Relaxed structures: SnGe6Si

In SnGe6Si, every Si atom was replaced by C or Pb. Each began in the structure of SnGe6Si, and the atoms and the lattice relaxed within its symmetry.

SnGe6Si (Pm), relaxed in PBE (GPAW):
{"group": "Pm", "cell": {"a": 7.156, "b": 4.125, "c": 7.163, "beta": 109.58}, "sites": [["Ge", "1a", 0.0042, 0, 0.0026], ["Ge", "1a", 0.5072, 0, 0.4851], ["Ge", "1a", 0.8749, 0, 0.6247], ["Ge", "1b", 0.5007, 0.5, 0.0156], ["Ge", "1b", 0.8743, 0.5, 0.1259], ["Ge", "1b", 0.9876, 0.5, 0.4956], ["Si", "1a", 0.3755, 0, 0.1254], ["Sn", "1b", 0.3756, 0.5, 0.6251]]}

SnGe6C (Pm), relaxed in PBE (GPAW):
{"group": "Pm", "cell": {"a": 6.851, "b": 3.946, "c": 6.979, "beta": 109.8}, "sites": [["C", "1a", 0.3705, 0, 0.1264], ["Ge", "1a", 0.0383, 0, 0.0164], ["Ge", "1a", 0.4889, 0, 0.4409], ["Ge", "1a", 0.8732, 0, 0.6272], ["Ge", "1b", 0.4796, 0.5, 0.0375], ["Ge", "1b", 0.8756, 0.5, 0.1254], ["Ge", "1b", 0.9892, 0.5, 0.4928], ["Sn", "1b", 0.3847, 0.5, 0.6333]]}
